Crystal record: CrTa2CN2 (Imm2)

CrTa2CN2 was derived from CrNb2CN2 (Imm2; itself made from NbN by substitution) by replacing Nb by Ta.

How was it computed?
Structure relaxed by PBEsol in the program VASP. Relaxed separately: the machine-learned potential MACE-MPA-0.

Computing times, on virtual CPUs of a shared Intel Xeon server
Method | k-points | One run
PBEsol (VASP) | 12×12×12 | 3.7 min on 4 CPUs
MACE-MPA-0 | n/a | under 1 s on 1 CPU
One run is the wall time to compute the 6-atom cell from scratch, at fixed geometry with those k-points, plus any analysis of its bands, orbitals and charges, which differs between methods.

The formation energy's elemental references include diamond-cubic C. The density of states is a broadened average over interpolated bands, and can be 20% or more from the value at the Fermi level itself. Bulk CrTa2CN2 was computed with parallel spins. At its relaxed geometry under PBEsol, the lower of two antiparallel starts ends within 15 meV per magnetic atom, so the true order is left open.

Where are the atoms?
data_CrTa2CN2
_symmetry_space_group_name_H-M 'Imm2'
_symmetry_Int_Tables_number 44
_cell_length_a 3.061
_cell_length_b 4.3
_cell_length_c 9.177
_cell_angle_alpha 90
_cell_angle_beta 90
_cell_angle_gamma 90
loop_
_atom_site_label
_atom_site_fract_x
_atom_site_fract_y
_atom_site_fract_z
C1 0 0 0.325
N1 0 0 0.0036
N2 0 0 0.6596
Cr1 0.5 0 0.1902
Ta1 0.5 0 0.4948
Ta2 0 0.5 0.3268

What does the calculation predict?
Property | Method and value
Formation energy (eV/atom) | PBEsol gives −0.787, MACE-MPA-0 gives −0.716
Spin moment per atom (μB) | PBEsol gives 0.22
Volume per atom (Å³) | PBEsol gives 10.06, MACE-MPA-0 gives 10.09
Density of states at E_F (states/eV per atom) | PBEsol gives 0.40

It has no band gap in PBEsol, and the states at the Fermi level are mainly Cr d and Ta d.

What is known of its stability?
At 0 K, MACE-MPA-0 finds almost no stiffness against one strain.